Relaxed structures: Pb2SSe

In Pb2SSe, every Pb atom was replaced by Ge, Sn or Hg. Each began in the structure of Pb2SSe, and the atoms and the lattice relaxed within its symmetry.

Hg2SSe (Amm2), held on the lattice of Pb2SSe, relaxed in rev-vdW-DF2 (Quantum ESPRESSO):
{"group": "Amm2", "cell": {"a": 4.364, "b": 4.21, "c": 11.845}, "sites": [["Hg", "2a", 0, 0, 0.1539], ["Hg", "2b", 0.5, 0, 0.8514], ["S", "2a", 0, 0, 0.3695], ["Se", "2b", 0.5, 0, 0.6252]]}
